Relaxed structures: TiGeO4

One point defect at a time was put into TiGeO4: O vacancy (site 7 of 8); Ti interstitial; H interstitial. The perfect cell has 36 atoms. Its lattice was held, and the atoms relaxed.

TiGeO4 (Cm), relaxed in r2SCAN:
{"group": "Cm", "cell": {"a": 11.854, "b": 3.66, "c": 6.552, "beta": 106.29}, "sites": [["Ge", "2a", 0.1054, 0, 0.7134], ["Ge", "2a", 0.1877, 0, 0.2596], ["O", "2a", 0.0666, 0, 0.3779], ["O", "2a", 0.1207, 0, 0.9915], ["O", "2a", 0.1366, 0.5, 0.6998], ["O", "2a", 0.2312, 0.5, 0.3365], ["O", "2a", 0.2645, 0, 0.6847], ["O", "2a", 0.3504, 0, 0.2907], ["O", "2a", 0.3789, 0.5, 0.005], ["O", "2a", 0.4448, 0.5, 0.6232], ["Ti", "2a", 0.3126, 0.5, 0.7271], ["Ti", "2a", 0.4007, 0.5, 0.2907]]}

TiGeO4 (Cm), relaxed in PBEsol:
{"group": "Cm", "cell": {"a": 11.918, "b": 3.664, "c": 6.522, "beta": 106.44}, "sites": [["Ge", "2a", 0.1055, 0, 0.7128], ["Ge", "2a", 0.188, 0, 0.2625], ["O", "2a", 0.0656, 0, 0.3793], ["O", "2a", 0.1177, 0, 0.9926], ["O", "2a", 0.1387, 0.5, 0.7008], ["O", "2a", 0.233, 0.5, 0.3406], ["O", "2a", 0.2649, 0, 0.6818], ["O", "2a", 0.3502, 0, 0.2887], ["O", "2a", 0.3793, 0.5, 0.0039], ["O", "2a", 0.4445, 0.5, 0.6227], ["Ti", "2a", 0.3125, 0.5, 0.7242], ["Ti", "2a", 0.4001, 0.5, 0.29]]}

TiGeO4 (Cm), relaxed in r2SCAN+rVV10:
{"group": "Cm", "cell": {"a": 11.851, "b": 3.651, "c": 6.528, "beta": 106.37}, "sites": [["Ge", "2a", 0.1052, 0, 0.7131], ["Ge", "2a", 0.1879, 0, 0.261], ["O", "2a", 0.0665, 0, 0.3786], ["O", "2a", 0.1205, 0, 0.992], ["O", "2a", 0.1365, 0.5, 0.6998], ["O", "2a", 0.2314, 0.5, 0.3384], ["O", "2a", 0.2644, 0, 0.6829], ["O", "2a", 0.3504, 0, 0.2905], ["O", "2a", 0.3794, 0.5, 0.0044], ["O", "2a", 0.4448, 0.5, 0.6232], ["Ti", "2a", 0.3123, 0.5, 0.7256], ["Ti", "2a", 0.4007, 0.5, 0.2906]]}

A neutral O vacancy (site 7 of 8) in TiGeO4 (Cm), 36-atom cell, relaxed in r2SCAN:
35
Lattice="1.8481 -3.6599 -6.2864 -4.0791 1.83 -6.2954 5.9272 5.4899 0.009" pbc="T T T"
O -0.013 -0.042 -10.737
O 1.533 1.807 -10.549
O 3.705 3.674 -10.163
O 1.623 -0.256 -8.647
O 1.704 3.906 -8.63
O -0.164 1.956 -8.334
O -1.459 -0.129 -8.174
Ti 3.476 0.05 -8.163
Ti -2.262 1.799 -8.187
O 3.454 1.831 -8.189
Ti 3.444 3.63 -8.081
Ge 6.089 2.044 -7.851
Ge 0.041 3.851 -7.906
Ge 0.225 0.31 -7.759
O -2.624 1.659 -6.408
O 3.359 -0.012 -6.332
O 3.317 3.71 -6.281
O 6.419 1.602 -6.182
O 0.411 3.736 -6.24
O 0.53 -0.062 -6.142
Ti -2.369 1.785 -4.687
Ti 3.616 -0.012 -4.616
Ge 6.03 1.813 -4.47
Ge 0.038 3.632 -4.515
Ti 3.56 3.66 -4.526
Ge 0.091 -0.031 -4.394
O -0.339 1.794 -4.443
O 5.614 3.638 -4.438
O 4.08 1.829 -4.301
O 4.074 5.475 -4.335
O 1.884 -0.061 -3.913
O 1.758 3.588 -3.929
O 0.016 -0.06 -2.406
O 3.667 3.796 -2.125
O 2.285 1.798 -1.824

A neutral O vacancy (site 7 of 8) in TiGeO4 (Cm), 36-atom cell, relaxed in PBEsol:
35
Lattice="1.8569 -3.6642 -6.2519 -4.1023 1.8321 -6.262 5.9592 5.4963 0.0101" pbc="T T T"
O -0.022 -0.041 -10.684
O 1.522 1.811 -10.49
O 3.732 3.688 -10.106
O 1.651 -0.243 -8.62
O 1.732 3.893 -8.591
O -0.188 1.951 -8.313
O -1.475 -0.128 -8.122
Ti 3.51 0.055 -8.115
Ti -2.275 1.803 -8.138
O 3.531 1.838 -8.148
Ti 3.471 3.64 -8.029
Ge 0.04 3.851 -7.886
Ge 6.112 2.071 -7.82
Ge 0.227 0.299 -7.733
O -2.677 1.646 -6.373
O 3.37 0.011 -6.29
O 0.452 3.745 -6.218
O 3.337 3.701 -6.239
O 0.566 -0.1 -6.118
O 6.443 1.608 -6.148
Ti -2.39 1.787 -4.659
Ti 3.631 -0.01 -4.57
Ge 0.034 3.638 -4.492
Ti 3.574 3.665 -4.474
Ge 0.087 -0.03 -4.371
O -0.363 1.794 -4.443
Ge 6.058 1.817 -4.426
O 5.616 3.643 -4.405
O 4.085 5.484 -4.305
O 4.086 1.832 -4.23
O 1.895 -0.067 -3.891
O 1.768 3.587 -3.909
O 0.024 -0.047 -2.394
O 3.681 3.797 -2.141
O 2.291 1.799 -1.791

A neutral O vacancy (site 7 of 8) in TiGeO4 (Cm), 36-atom cell, relaxed in r2SCAN+rVV10:
35
Lattice="1.8482 -3.6511 -6.2606 -4.0775 1.8256 -6.269 5.9257 5.4767 0.0084" pbc="T T T"
O -0.011 -0.041 -10.691
O 1.537 1.803 -10.496
O 3.708 3.671 -10.123
O 1.626 -0.266 -8.619
O 1.713 3.901 -8.602
O -0.161 1.951 -8.309
Ti -2.262 1.793 -8.151
O 3.455 1.825 -8.164
O -1.456 -0.126 -8.139
Ti 3.475 0.045 -8.128
Ti 3.452 3.623 -8.045
Ge 0.047 3.845 -7.886
Ge 6.084 2.049 -7.822
Ge 0.23 0.307 -7.733
O -2.645 1.647 -6.381
O 3.357 -0.002 -6.301
O 3.312 3.699 -6.251
O 6.404 1.588 -6.157
O 0.419 3.736 -6.221
O 0.542 -0.076 -6.121
Ti -2.369 1.781 -4.665
Ti 3.617 -0.01 -4.584
Ge 0.04 3.624 -4.499
Ti 3.558 3.652 -4.495
Ge 0.092 -0.031 -4.378
O -0.335 1.788 -4.44
Ge 6.029 1.809 -4.442
O 5.612 3.629 -4.422
O 4.074 1.825 -4.258
O 4.072 5.464 -4.313
O 1.882 -0.066 -3.896
O 1.757 3.574 -3.915
O 0.011 -0.053 -2.396
O 3.667 3.793 -2.13
O 2.286 1.794 -1.81

A neutral Ti interstitial in TiGeO4 (Cm), 36-atom cell, relaxed in r2SCAN:
37
Lattice="1.8481 -3.6599 -6.2864 -4.0791 1.83 -6.2954 5.9272 5.4899 0.009" pbc="T T T"
Ti -0.614 -1.785 -10.936
O 0.017 -0.049 -10.724
O 1.748 1.598 -10.565
O 3.722 4.152 -10.119
O 1.76 -0.168 -8.689
O -0.301 -1.694 -8.609
O 1.823 3.833 -8.633
O -0.17 1.803 -8.349
O 3.981 1.916 -8.3
Ti 3.595 0.054 -8.065
Ti -2.351 1.839 -8.095
Ge 0.087 3.657 -8.109
Ti 3.593 3.715 -8.077
Ge 0.172 -0.021 -7.879
O -1.683 0.051 -7.809
O 6.214 2.079 -6.751
O 0.782 -0.113 -6.272
O -2.949 1.733 -6.342
O 0.327 3.946 -6.314
O 3.647 0.246 -6.179
Ti 5.669 0.395 -6.151
O 3.284 3.554 -6.247
O -0.366 1.689 -4.709
Ge 0.369 0.024 -4.557
Ti 3.489 3.654 -4.52
O 5.494 3.88 -4.469
Ge 6.092 2.143 -4.374
Ge 0.059 3.463 -4.401
Ti 3.83 0.063 -4.345
O 3.676 5.523 -4.025
O 1.976 -0.111 -3.856
O 1.781 3.409 -3.89
O 3.878 1.913 -3.746
O 0.001 0.117 -2.615
Ge 4.158 5.663 -2.199
O 3.825 3.738 -1.97
O 2.283 1.8 -1.652

A neutral Ti interstitial in TiGeO4 (Cm), 36-atom cell, relaxed in PBEsol:
37
Lattice="1.8569 -3.6642 -6.2519 -4.1023 1.8321 -6.262 5.9592 5.4963 0.0101" pbc="T T T"
Ti -0.617 -1.787 -10.873
O -0.003 -0.044 -10.632
O 1.717 1.623 -10.511
O 3.739 4.134 -10.067
O -0.306 -1.696 -8.561
O 1.784 -0.163 -8.635
O 1.84 3.82 -8.583
O -0.192 1.804 -8.31
O 4.021 1.917 -8.243
Ti -2.346 1.842 -8.051
Ge 0.093 3.66 -8.071
Ti 3.632 0.057 -8.041
Ti 3.617 3.718 -8.042
O -1.691 0.048 -7.76
Ge 0.174 -0.02 -7.838
O 6.268 2.057 -6.686
O -2.963 1.752 -6.313
O 0.331 3.973 -6.27
O 0.82 -0.111 -6.236
O 3.294 3.561 -6.215
O 3.653 0.239 -6.14
Ti 5.661 0.378 -6.134
O -0.389 1.7 -4.699
Ge 0.353 0.025 -4.529
Ti 3.511 3.663 -4.492
O 5.507 3.88 -4.452
Ge 6.112 2.126 -4.361
Ge 0.052 3.475 -4.359
Ti 3.818 0.05 -4.317
O 3.708 5.534 -4.013
O 1.795 3.437 -3.861
O 1.981 -0.123 -3.834
O 3.902 1.91 -3.749
O 0.019 0.128 -2.595
Ge 4.198 5.673 -2.182
O 3.852 3.74 -1.96
O 2.304 1.807 -1.652

A neutral Ti interstitial in TiGeO4 (Cm), 36-atom cell, relaxed in r2SCAN+rVV10:
37
Lattice="1.8482 -3.6511 -6.2606 -4.0775 1.8256 -6.269 5.9257 5.4767 0.0084" pbc="T T T"
Ti -0.623 -1.779 -10.897
O 0.022 -0.048 -10.7
O 1.756 1.595 -10.507
O 3.719 4.174 -10.077
O 1.763 -0.185 -8.658
O -0.303 -1.685 -8.594
O 1.826 3.837 -8.599
O -0.159 1.793 -8.31
O 3.97 1.912 -8.281
Ti -2.348 1.831 -8.054
Ge 0.093 3.647 -8.071
Ti 3.595 0.054 -8.032
Ti 3.595 3.708 -8.044
Ge 0.181 -0.026 -7.841
O -1.671 0.05 -7.742
O 6.188 2.099 -6.723
O -2.992 1.719 -6.318
O 0.343 3.94 -6.283
O 0.817 -0.129 -6.244
O 3.65 0.258 -6.151
O 3.267 3.527 -6.224
Ti 5.675 0.403 -6.121
O -0.372 1.677 -4.714
Ge 0.376 0.022 -4.539
Ti 3.484 3.642 -4.501
O 5.485 3.874 -4.456
Ge 6.093 2.144 -4.358
Ge 0.062 3.449 -4.389
Ti 3.837 0.061 -4.321
O 3.663 5.51 -4.019
O 1.78 3.38 -3.873
O 1.981 -0.118 -3.828
O 3.879 1.907 -3.724
O 0 0.123 -2.605
Ge 4.155 5.651 -2.197
O 3.826 3.735 -1.965
O 2.289 1.791 -1.626

A neutral H interstitial in TiGeO4 (Cm), 36-atom cell, spin-polarized, relaxed in r2SCAN:
37
Lattice="1.8481 -3.6599 -6.2864 -4.0791 1.83 -6.2954 5.9272 5.4899 0.009" pbc="T T T"
O -0.03 0.003 -10.662
O 1.501 1.852 -10.715
O 3.607 3.665 -10.214
O 1.711 0 -8.686
O 1.715 3.669 -8.661
O -0.288 -1.828 -8.442
O -0.279 1.843 -8.373
O -1.76 0.002 -8.12
Ti 3.529 -0.008 -8.112
Ti -2.359 1.827 -8.12
O 4.141 1.835 -8.057
Ge 5.979 1.825 -8.093
Ti 3.561 3.677 -8.097
Ge 0.088 0.013 -7.911
Ge 0.066 3.66 -7.892
O 3.214 0.007 -6.319
O -2.803 1.769 -6.301
O 6.387 1.833 -6.294
H 7.381 1.8 -6.263
O 3.274 3.725 -6.304
O 0.361 -0.049 -6.225
O 0.423 3.695 -6.224
Ti 3.528 -0.004 -4.593
Ti -2.383 1.833 -4.555
Ti 3.521 3.663 -4.562
Ge 0.057 -0.005 -4.471
Ge 0.038 3.662 -4.485
O -0.352 1.819 -4.442
O 5.58 3.649 -4.411
O 4.025 1.834 -4.337
Ge 5.921 1.833 -4.325
O 4.028 5.483 -4.182
O 1.784 0.001 -3.911
O 1.764 3.656 -3.911
O -0.097 -0.007 -2.389
O 3.78 3.648 -2.127
O 2.285 1.829 -1.758

A neutral H interstitial in TiGeO4 (Cm), 36-atom cell, spin-polarized, relaxed in PBEsol:
37
Lattice="1.8569 -3.6642 -6.2519 -4.1023 1.8321 -6.262 5.9592 5.4963 0.0101" pbc="T T T"
Ti -0.551 -1.827 -10.767
O 1.494 1.85 -10.676
O -0.041 -0.002 -10.593
O 3.622 3.686 -10.154
O 1.735 -0.003 -8.646
O 1.737 3.674 -8.617
O -0.312 -1.814 -8.424
O -0.293 1.844 -8.365
O -1.777 0.011 -8.056
Ti 3.554 -0.007 -8.055
Ti -2.367 1.83 -8.069
Ti 3.573 3.683 -8.052
O 4.152 1.84 -8.002
Ge 0.088 0.011 -7.885
Ge 0.072 3.661 -7.858
O 3.22 0.007 -6.275
O -2.853 1.758 -6.263
O 6.435 1.847 -6.283
H 7.453 1.805 -6.256
O 3.298 3.747 -6.259
O 0.402 -0.046 -6.197
O 0.473 3.675 -6.19
Ti 3.553 -0.003 -4.546
Ge 0.038 3.661 -4.454
Ti 3.534 3.664 -4.515
Ge 0.066 -0.005 -4.44
O -0.389 1.809 -4.432
O 5.583 3.667 -4.393
O 4.046 1.838 -4.31
Ge 5.956 1.839 -4.335
O 4.012 5.491 -4.072
O 1.804 0.009 -3.877
O 1.775 3.634 -3.878
O -0.073 -0.002 -2.383
O 3.782 3.642 -2.128
Ge 4.149 5.496 -1.853
O 2.298 1.821 -1.71

A neutral H interstitial in TiGeO4 (Cm), 36-atom cell, spin-polarized, relaxed in r2SCAN+rVV10:
37
Lattice="1.8482 -3.6511 -6.2606 -4.0775 1.8256 -6.269 5.9257 5.4767 0.0084" pbc="T T T"
O 1.508 1.846 -10.679
O -0.028 0.001 -10.615
O 3.604 3.662 -10.175
O 1.713 0 -8.655
O 1.717 3.662 -8.63
O -0.288 -1.818 -8.417
O -0.274 1.839 -8.359
O -1.759 0.005 -8.093
Ti 3.528 -0.008 -8.072
Ti -2.357 1.823 -8.082
Ge 5.975 1.822 -8.087
Ti 3.556 3.67 -8.066
O 4.136 1.832 -8.018
Ge 0.088 0.013 -7.888
Ge 0.07 3.65 -7.863
O 3.196 0.007 -6.288
O -2.804 1.748 -6.271
O 6.383 1.834 -6.279
O 3.271 3.736 -6.274
O 0.357 -0.043 -6.202
H 7.379 1.79 -6.249
O 0.436 3.671 -6.197
Ti 3.531 -0.004 -4.564
Ti -2.383 1.828 -4.525
Ge 0.041 3.651 -4.463
Ti 3.519 3.655 -4.534
Ge 0.064 -0.004 -4.448
O -0.353 1.809 -4.42
O 5.579 3.647 -4.394
O 4.028 1.832 -4.323
Ge 5.923 1.831 -4.324
O 4.015 5.469 -4.116
O 1.788 0.007 -3.892
O 1.765 3.637 -3.891
O -0.089 -0.007 -2.377
O 3.779 3.635 -2.122
O 2.286 1.821 -1.735
